Relaxed structures: TiWP2

Films of TiWP2 were cut with (10-10) or (11-20) faces. Each has the bulk's composition, and bare surfaces. The in-plane lattice was held at the bulk's, and all atoms relaxed.

The (10-10) surface of TiWP2 (P-3m1), 11.0 Å film, relaxed in r2SCAN:
16
Lattice="3.2351 0 0 0 6.4981 0 0 0 23.1227" pbc="T T F"
P 0 1.755 6.328
Ti 1.618 0.126 7.302
W 1.618 3.152 7.552
P 0 4.932 8.106
P 1.618 1.56 9.272
W 0 3.257 9.974
Ti 0 6.443 10.199
P 1.618 4.777 11.118
P 0 1.721 12.004
Ti 1.618 0.055 12.923
W 1.618 3.241 13.149
P 0 4.938 13.851
P 1.618 1.566 15.016
W 0 3.346 15.571
Ti 0 6.372 15.821
P 1.618 4.743 16.795

The (10-10) surface of TiWP2 (P-3m1), 11.0 Å film, relaxed in PBEsol:
16
Lattice="3.1863 0 0 0 6.5305 0 0 0 23.1227" pbc="T T F"
P 0 1.724 6.444
Ti 1.593 0.093 7.404
W 1.593 3.169 7.596
P 0 4.931 8.216
P 1.593 1.59 9.312
W 0 3.283 10.105
Ti 0 6.48 10.195
P 1.593 4.866 11.131
P 0 1.665 11.992
Ti 1.593 0.05 12.928
W 1.593 3.248 13.018
P 0 4.94 13.81
P 1.593 1.6 14.906
W 0 3.362 15.527
Ti 0 6.437 15.718
P 1.593 4.806 16.679

The (11-20) surface of TiWP2 (P-3m1), 11.2 Å film, relaxed in r2SCAN:
28
Lattice="6.4981 0 0 0 5.6033 0 0 0 22.5635" pbc="T T F"
P 4.794 1.054 6.269
P 1.704 4.55 6.269
Ti 0 2.802 6.571
W 3.249 2.802 6.797
Ti 0 0 7.905
W 3.249 0 8.032
P 1.591 1.818 8.052
P 4.907 3.785 8.052
P 4.873 0.923 9.644
W 3.249 2.802 9.606
P 1.625 4.681 9.644
Ti 0 2.802 9.7
Ti 0 0 11.282
W 3.249 0 11.282
P 1.664 1.874 11.282
P 4.834 3.729 11.282
P 4.873 0.923 12.919
Ti 0 2.802 12.864
P 1.625 4.681 12.919
W 3.249 2.802 12.958
W 3.249 0 14.532
P 1.591 1.818 14.511
P 4.907 3.785 14.511
Ti 0 0 14.658
W 3.249 2.802 15.766
Ti 0 2.802 15.992
P 4.794 1.054 16.294
P 1.704 4.55 16.294

The (11-20) surface of TiWP2 (P-3m1), 11.2 Å film, relaxed in PBEsol:
28
Lattice="6.5305 0 0 0 5.5188 0 0 0 22.5635" pbc="T T F"
P 4.833 1.019 6.379
P 1.698 4.499 6.379
Ti 0 2.759 6.636
W 3.265 2.759 6.827
Ti 0 0 7.976
W 3.265 0 8.08
P 1.605 1.804 8.103
P 4.926 3.714 8.103
P 4.907 0.908 9.67
Ti 0 2.759 9.719
W 3.265 2.759 9.661
P 1.623 4.61 9.67
Ti 0 0 11.282
W 3.265 0 11.282
P 1.652 1.843 11.282
P 4.878 3.675 11.282
Ti 0 2.759 12.844
P 4.907 0.908 12.894
W 3.265 2.759 12.903
P 1.623 4.61 12.894
W 3.265 0 14.483
P 1.605 1.804 14.46
P 4.926 3.714 14.46
Ti 0 0 14.587
W 3.265 2.759 15.737
Ti 0 2.759 15.928
P 4.833 1.019 16.185
P 1.698 4.499 16.185
